Ca2SnSb2 (Immm)

This crystal was derived from Ba2BiSb2 (Immm) by replacing Ba by Ca, then replacing Bi by Sn.

The DFT code relaxed the cell in r2SCAN, with the DFT code's soft PAW datasets, plane waves to 500 eV, Gaussian smearing of 0.1 eV. A copy was also relaxed with PBEsol and the machine-learned potential MACE-MPA-0.

Computing times, on virtual CPUs of a shared AMD EPYC server
Method | k-points | One run
r2SCAN | 10×10×10 | 99 s on 1 CPU
PBEsol | 10×10×10 | 63 s on 1 CPU
r2SCAN+SOC | 10×10×10 | 1.8 min on 2 CPUs
HSE06 | 8×8×8 | 48 s on 8 CPUs
MACE-MPA-0 | n/a | under 1 s on 1 CPU
One run is the wall time to compute the 5-atom cell from scratch, at fixed geometry with those k-points, plus any analysis of its bands, orbitals and charges, which differs between methods.

The density of states is a broadened average over interpolated bands, and can be 20% or more from the value at the Fermi level itself.

The crystal is orthorhombic (Immm). Its primitive cell in JSON:
{"lattice_angstrom": [[4.5226, -3.7047, -2.1998], [4.5226, 3.7047, 2.1998], [-4.5226, -3.7047, 2.1998]], "species": ["Sb", "Sb", "Ca", "Ca", "Sn"], "fractional": [[0.2966, 0.0, 0.2966], [0.7034, 0.0, 0.7034], [0.2814, 0.2814, 0.0], [0.7186, 0.7186, 0.0], [0.0, 0.5, 0.5]]}

Property | r2SCAN | PBEsol | MACE-MPA-0
Formation energy (eV/atom) | −0.784 | −0.727 | −0.693
Volume per atom (Å³) | 29.49 | 28.48 | 29.60
Bulk modulus (GPa) | n/a | 46 | 40
Density of states at E_F (states/eV per atom) | 0.32 | 0.37 | n/a
Shear modulus (GPa) | n/a | 25 | 21
Debye temperature from elasticity (K) | n/a | 241 | 218
Highest phonon at Γ (cm⁻¹) | 189 | 192 | 160

It has no band gap in r2SCAN, and the states at the Fermi level are mainly Sb p and Sn p. It has none in HSE06 either.

At 0 K, r2SCAN finds no imaginary vibration at the zone centre, though MACE-MPA-0 finds a vibration that is very soft or unstable.